WGaB (Cmcm)

WGaB was built from WAlB (Cmcm) by replacing Al by Ga.

The geometry is from r2SCAN (our DFT code, 500 eV cutoff) under symmetry constraints. Values from PBE (our DFT code) and the machine-learned potential PET-MAD-S 1.6 follow a separate relaxation.

Computing times, on virtual CPUs of a shared Intel Xeon (Granite Rapids) server
Method | k-points | One run
r2SCAN (our DFT code) | 12×11×11 | 3.5 min on 1 CPU
r2SCAN (VASP) | 12×11×11 | not given
PBE (our DFT code) | 12×11×11 | 3.1 min on 1 CPU
PET-MAD-S 1.6 | n/a | under 1 s on 1 CPU
One run is the wall time to compute the 6-atom cell from scratch, at fixed geometry with those k-points, plus any analysis of its bands, orbitals and charges, which differs between methods.

The density of states is a broadened average over interpolated bands, and can be 20% or more from the value at the Fermi level itself. The k-mesh alone can make changes of about 3% in the density of states, so its trend here is hardly resolved.

The crystal is orthorhombic (Cmcm). Its primitive cell in POSCAR format:
WGaB
1.0
0 0 -3.1356
-3.2284 0 0
-1.6142 6.8724 0
B Ga W
2 2 2
Direct
0.75 0.5336 0.9329
0.25 0.4664 0.0671
0.75 0.7024 0.5953
0.25 0.2976 0.4047
0.25 0.0902 0.8196
0.75 0.9098 0.1804

At 0 K, PET-MAD-S 1.6 finds no imaginary vibration in a supercell of 24 atoms.

Property | Method and value
Formation energy (eV/atom) | r2SCAN gives −0.141, PBE gives −0.128, PET-MAD-S 1.6 gives −0.165
Volume per atom (Å³) | r2SCAN gives 11.59, PBE gives 11.85, PET-MAD-S 1.6 gives 11.50
Bulk modulus (GPa) | PET-MAD-S 1.6 gives 231
Density of states within 0.4 eV of E_F (states/eV per atom) | r2SCAN gives 0.19, PBE gives 0.22

It has no band gap in r2SCAN, and the states at the Fermi level are mainly W d.